Relaxed structures: SbVSe4

In strained SbVSe4, one V atom in 4 was replaced by Ti, Sn or W. All runs used one cell of 24 atoms, in which the atoms and the lattice normal to the strained plane relaxed.

SbVSe4 (P-6m2), under +2% of biaxial strain in the (0001) plane (on the ordered crystal's own axes), spin-polarized, relaxed in rev-vdW-DF2 (VASP):
{"group": "P-6m2", "cell": {"a": 3.538, "c": 12.97}, "sites": [["Sb", "1b", 0, 0, 0.5], ["Se", "2g", 0, 0, 0.1188], ["Se", "2h", "1/3", "2/3", 0.3517], ["V", "1c", "1/3", "2/3", 0]]}

Ti substituting for V in SbVSe4 (P-6m2), under +2% of biaxial strain in the (0001) plane (on the ordered crystal's own axes), 1 in 4, spin-polarized, relaxed in rev-vdW-DF2 (VASP):
{"group": "P-6m2", "cell": {"a": 7.076, "c": 12.908}, "sites": [["Sb", "1f", "2/3", "1/3", 0.5], ["Sb", "3k", 0.1667, 0.3334, 0.5], ["Se", "2g", 0, 0, 0.351], ["Se", "2i", "2/3", "1/3", 0.1181], ["Se", "6n", 0.1699, 0.3397, 0.1204], ["Se", "6n", 0.5002, 0.0004, 0.3509], ["Ti", "1a", 0, 0, 0], ["V", "3j", 0.0023, 0.5011, 0]]}

Sn substituting for V in SbVSe4 (P-6m2), under +2% of biaxial strain in the (0001) plane (on the ordered crystal's own axes), 1 in 4, spin-polarized, relaxed in rev-vdW-DF2 (VASP):
{"group": "P-6m2", "cell": {"a": 7.076, "c": 13.05}, "sites": [["Sb", "1f", "2/3", "1/3", 0.5], ["Sb", "3k", 0.1666, 0.3331, 0.5], ["Se", "2g", 0, 0, 0.352], ["Se", "2i", "2/3", "1/3", 0.1163], ["Se", "6n", 0.1807, 0.3613, 0.1251], ["Se", "6n", 0.5004, 0.0008, 0.3526], ["Sn", "1a", 0, 0, 0], ["V", "3j", 0.0062, 0.5031, 0]]}

W substituting for V in SbVSe4 (P-6m2), under +2% of biaxial strain in the (0001) plane (on the ordered crystal's own axes), 1 in 4, spin-polarized, relaxed in rev-vdW-DF2 (VASP):
{"group": "P-6m2", "cell": {"a": 7.076, "c": 12.976}, "sites": [["Sb", "1f", "2/3", "1/3", 0.5], ["Sb", "3k", 0.1668, 0.3336, 0.5], ["Se", "2g", 0, 0, 0.3522], ["Se", "2i", "2/3", "1/3", 0.1172], ["Se", "6n", 0.1676, 0.3351, 0.12], ["Se", "6n", 0.5003, 0.0005, 0.3518], ["V", "3j", 0.0013, 0.5006, 0], ["W", "1a", 0, 0, 0]]}
